Relaxed structures: CdZn2Se3

One point defect at a time was put into CdZn2Se3: Zn vacancy (site 1 of 2); Zn vacancy (site 2 of 2); Cd vacancy. The perfect cell has 48 atoms. Its lattice was held, and the atoms relaxed.

A neutral Zn vacancy (site 1 of 2) in CdZn2Se3 (P63mc), 48-atom cell, relaxed in PBEsol:
{"group": "P3m1", "cell": {"a": 8.141, "c": 20.229}, "sites": [["Cd", "1a", 0, 0, 0.6721], ["Cd", "1c", "2/3", "1/3", 0.1657], ["Cd", "3d", 0.1557, 0.3114, 0.1671], ["Cd", "3d", 0.5002, 0.0004, 0.6713], ["Se", "1a", 0, 0, 0.0994], ["Se", "1a", 0, 0, 0.4583], ["Se", "1a", 0, 0, 0.8007], ["Se", "1c", "2/3", "1/3", 0.2966], ["Se", "1c", "2/3", "1/3", 0.6161], ["Se", "1c", "2/3", "1/3", 0.9605], ["Se", "3d", 0.0002, 0.5001, 0.457], ["Se", "3d", 0.0053, 0.5026, 0.1164], ["Se", "3d", 0.1636, 0.3273, 0.9608], ["Se", "3d", 0.1659, 0.3318, 0.2972], ["Se", "3d", 0.1665, 0.3331, 0.6167], ["Se", "3d", 0.5, 0, 0.8002], ["Zn", "1a", 0, 0, 0.3373], ["Zn", "1c", "2/3", "1/3", 0.4952], ["Zn", "1c", "2/3", "1/3", 0.8399], ["Zn", "3d", 0.0086, 0.5043, 0.9945], ["Zn", "3d", 0.167, 0.334, 0.4958], ["Zn", "3d", 0.1673, 0.3346, 0.842], ["Zn", "3d", 0.5002, 0.0004, 0.3352]]}

A neutral Zn vacancy (site 2 of 2) in CdZn2Se3 (P63mc), 48-atom cell, relaxed in PBEsol:
{"group": "P3m1", "cell": {"a": 8.141, "c": 20.229}, "sites": [["Cd", "1a", 0, 0, 0.6693], ["Cd", "1c", "2/3", "1/3", 0.1721], ["Cd", "3d", 0.1672, 0.3344, 0.1742], ["Cd", "3d", 0.5001, 0.0002, 0.6685], ["Se", "1a", 0, 0, 0.1174], ["Se", "1a", 0, 0, 0.447], ["Se", "1a", 0, 0, 0.7989], ["Se", "1c", "2/3", "1/3", 0.3005], ["Se", "1c", "2/3", "1/3", 0.6145], ["Se", "1c", "2/3", "1/3", 0.9581], ["Se", "3d", 0, 0.5, 0.7984], ["Se", "3d", 0.0008, 0.5004, 0.1172], ["Se", "3d", 0.002, 0.501, 0.4576], ["Se", "3d", 0.1638, 0.3277, 0.3007], ["Se", "3d", 0.1663, 0.3327, 0.615], ["Se", "3d", 0.1667, 0.3334, 0.9584], ["Zn", "1a", 0, 0, 0.9971], ["Zn", "1c", "2/3", "1/3", 0.492], ["Zn", "1c", "2/3", "1/3", 0.837], ["Zn", "3d", 0.0086, 0.5043, 0.3356], ["Zn", "3d", 0.1591, 0.3182, 0.493], ["Zn", "3d", 0.1668, 0.3336, 0.8373], ["Zn", "3d", 0.5002, 0.0004, 0.9969]]}

A neutral Cd vacancy in CdZn2Se3 (P63mc), 48-atom cell, relaxed in PBEsol:
{"group": "P3m1", "cell": {"a": 8.141, "c": 20.229}, "sites": [["Cd", "1c", "2/3", "1/3", 0.6708], ["Cd", "3d", 0.166, 0.3321, 0.6697], ["Cd", "3d", 0.3192, 0.1596, 0.1658], ["Se", "1b", "1/3", "2/3", 0.2872], ["Se", "1b", "1/3", "2/3", 0.6161], ["Se", "1b", "1/3", "2/3", 0.9582], ["Se", "1c", "2/3", "1/3", 0.1182], ["Se", "1c", "2/3", "1/3", 0.4545], ["Se", "1c", "2/3", "1/3", 0.8006], ["Se", "3d", 0.1662, 0.3325, 0.7994], ["Se", "3d", 0.167, 0.3339, 0.4561], ["Se", "3d", 0.1867, 0.3735, 0.1213], ["Se", "3d", 0.3302, 0.1651, 0.2964], ["Se", "3d", 0.3312, 0.1656, 0.9611], ["Se", "3d", 0.3345, 0.1672, 0.6152], ["Zn", "1b", "1/3", "2/3", 0.4944], ["Zn", "1b", "1/3", "2/3", 0.838], ["Zn", "1c", "2/3", "1/3", 0.3312], ["Zn", "1c", "2/3", "1/3", 0.998], ["Zn", "3d", 0.1681, 0.3363, 0.0026], ["Zn", "3d", 0.1745, 0.3491, 0.3335], ["Zn", "3d", 0.3325, 0.1663, 0.84], ["Zn", "3d", 0.3338, 0.1669, 0.4933]]}
